Relaxed structures: Cu3CdAl8

One point defect at a time was put into Cu3CdAl8: Cd-on-Al antisite (next to 5 Al, 2 Cd and 2 Cu); Al vacancy (next to 6 Al, 1 Cd and 3 Cu). The perfect cell has 24 atoms. Its lattice was held, and the atoms relaxed.

Cu3CdAl8 (Cmmm), relaxed in PBEsol (VASP):
{"group": "Cmmm", "cell": {"a": 8.269, "b": 11.859, "c": 4.104}, "sites": [["Al", "4j", 0, 0.144, 0.5], ["Al", "4j", 0, 0.3785, 0.5], ["Al", "8p", 0.2343, 0.3683, 0], ["Cd", "2a", 0, 0, 0], ["Cu", "2b", 0, 0.5, 0], ["Cu", "4f", 0.25, 0.25, 0.5]]}

A neutral Cd-on-Al antisite (next to 5 Al, 2 Cd and 2 Cu) in Cu3CdAl8 (Cmmm), 24-atom cell, relaxed in PBEsol (VASP):
24
Lattice="0.0291 0 -8.2087 -8.2685 0 -0.0293 -4.1488 5.9293 4.0897" pbc="T T T"
Al -4.112 1.477 -6.171
Al -8.247 1.798 -6.186
Al -6.049 1.565 -4.153
Al -2.191 1.565 -4.139
Al -10.187 4.368 -4.121
Al -6.321 4.368 -4.108
Cu -8.254 5.929 -4.108
Cd -4.12 5.902 -3.979
Al -4.127 1.405 -2.067
Cd -8.261 1.569 -2.081
Cu -6.151 2.953 -2.074
Cu -2.103 2.953 -2.06
Al -4.127 4.135 -2.067
Al -8.261 4.454 -2.081
Cd -4.134 5.902 -0.154
Al -10.202 4.368 -0.055
Cu -8.268 5.929 -0.055
Al -6.063 1.565 0.006
Al -2.205 1.565 0.019
Al -6.335 4.368 -0.042
Cu -10.36 3.018 2.015
Cu -6.191 3.018 2.03
Al -4.142 4.309 2.038
Al -8.276 4.528 2.023

A neutral Al vacancy (next to 6 Al, 1 Cd and 3 Cu) in Cu3CdAl8 (Cmmm), 24-atom cell, relaxed in PBEsol (VASP):
23
Lattice="0.0291 0 -8.2087 -8.2685 0 -0.0293 -4.1488 5.9293 4.0897" pbc="T T T"
Al -8.318 1.61 -6.424
Al -4.198 1.524 -6.183
Cu -4.221 0.064 -4.119
Cd -0.09 0.115 -4.105
Al -6.151 1.646 -4.126
Al -2.291 1.673 -4.113
Al -6.299 4.51 -4.127
Cd -10.536 4.666 -4.142
Al -4.247 4.394 -2.166
Al -4.212 1.524 -2.056
Cu -6.295 3.027 -2.074
Al -8.365 4.509 -2.113
Cu -2.153 2.987 -2.006
Al -8.334 1.61 -1.844
Cu -4.156 0.09 -0.015
Al -2.172 1.511 -0.008
Al -6.18 1.604 -0.022
Al -10.31 4.431 -0.037
Al -6.43 4.443 -0.023
Cu -6.309 3.027 2.029
Cu -2.167 2.987 1.99
Al -4.262 4.394 2.136
Al -8.38 4.509 2.053
